Relaxed structures: Hf2Zr3Rh3

Films of Hf2Zr3Rh3 with (100) faces were cut to different thicknesses. Each has the bulk's composition, and bare surfaces. Indices refer to the conventional cell of the ordered crystal (Immm). The in-plane lattice was held at the bulk's, and all atoms relaxed.

Hf2Zr3Rh3 (Immm), relaxed in PBEsol:
{"group": "Immm", "cell": {"a": 3.385, "b": 4.666, "c": 18.358}, "sites": [["Hf", "4i", 0, 0, 0.2399], ["Rh", "2c", 0, 0, 0.5], ["Rh", "4j", 0, 0.5, 0.3799], ["Zr", "2a", 0, 0, 0], ["Zr", "4j", 0, 0.5, 0.1194]]}

The (100) surface of Hf2Zr3Rh3 (Immm), 5.1 Å film, relaxed in PBEsol:
24
Lattice="18.3574 0 0 0 4.6662 0 0 0 16.3851" pbc="T T F"
Rh 0 2.333 6.483
Rh 2.157 0 6.56
Rh 16.2 0 6.56
Hf 4.442 2.333 6.563
Hf 13.915 2.333 6.563
Zr 6.914 0 6.742
Zr 11.443 0 6.742
Zr 9.179 2.333 6.772
Zr 0 0 8.193
Hf 4.07 0 8.193
Rh 9.179 0 8.193
Hf 14.287 0 8.193
Zr 1.921 2.333 8.193
Rh 6.482 2.333 8.193
Rh 11.875 2.333 8.193
Zr 16.436 2.333 8.193
Zr 6.914 0 9.643
Zr 11.443 0 9.643
Zr 9.179 2.333 9.613
Rh 2.157 0 9.825
Rh 16.2 0 9.825
Hf 4.442 2.333 9.823
Hf 13.915 2.333 9.823
Rh 0 2.333 9.903

The (100) surface of Hf2Zr3Rh3 (Immm), 6.8 Å film, relaxed in PBEsol:
32
Lattice="18.3574 0 0 0 4.6662 0 0 0 18.0777" pbc="T T F"
Hf 4.396 2.333 6.427
Hf 13.962 2.333 6.427
Zr 6.999 0 6.506
Zr 11.359 0 6.506
Zr 9.179 2.333 6.721
Rh 2.277 0 6.779
Rh 16.081 0 6.779
Rh 0 2.333 6.88
Rh 6.525 2.333 7.698
Rh 11.832 2.333 7.698
Zr 0 0 8.135
Rh 9.179 0 8.136
Hf 4.35 0 8.217
Hf 14.007 0 8.217
Zr 2.167 2.333 8.367
Zr 16.19 2.333 8.367
Zr 7.012 0 9.711
Zr 11.346 0 9.711
Rh 0 2.333 9.941
Hf 4.829 2.333 9.86
Zr 9.179 2.333 9.943
Hf 13.529 2.333 9.86
Rh 2.654 0 10.38
Rh 15.704 0 10.38
Rh 9.179 0 11.198
Rh 6.902 2.333 11.299
Rh 11.455 2.333 11.299
Zr 0 0 11.357
Zr 2.18 2.333 11.571
Zr 16.178 2.333 11.571
Hf 4.783 0 11.65
Hf 13.575 0 11.65

The (100) surface of Hf2Zr3Rh3 (Immm), 8.5 Å film, relaxed in PBEsol:
40
Lattice="18.3574 0 0 0 4.6662 0 0 0 19.7702" pbc="T T F"
Hf 4.532 2.333 6.485
Hf 13.825 2.333 6.485
Rh 0 2.333 6.59
Rh 2.307 0 6.655
Zr 7.015 0 6.705
Zr 11.342 0 6.705
Rh 16.05 0 6.655
Zr 9.179 2.333 6.881
Zr 0 0 7.977
Rh 6.584 2.333 7.952
Rh 11.773 2.333 7.952
Hf 4.295 0 8.219
Rh 9.179 0 8.224
Hf 14.062 0 8.219
Zr 2.088 2.333 8.176
Zr 16.27 2.333 8.176
Rh 2.108 0 9.885
Zr 6.944 0 9.885
Zr 11.413 0 9.885
Rh 16.25 0 9.885
Rh 0 2.333 9.885
Hf 4.691 2.333 9.885
Zr 9.179 2.333 9.885
Hf 13.667 2.333 9.885
Rh 9.179 0 11.546
Hf 4.295 0 11.551
Hf 14.062 0 11.551
Zr 2.088 2.333 11.594
Zr 16.27 2.333 11.594
Zr 0 0 11.794
Rh 6.584 2.333 11.818
Rh 11.773 2.333 11.818
Zr 9.179 2.333 12.889
Rh 2.307 0 13.115
Zr 7.015 0 13.065
Zr 11.342 0 13.065
Rh 16.05 0 13.115
Rh 0 2.333 13.18
Hf 4.532 2.333 13.286
Hf 13.825 2.333 13.286
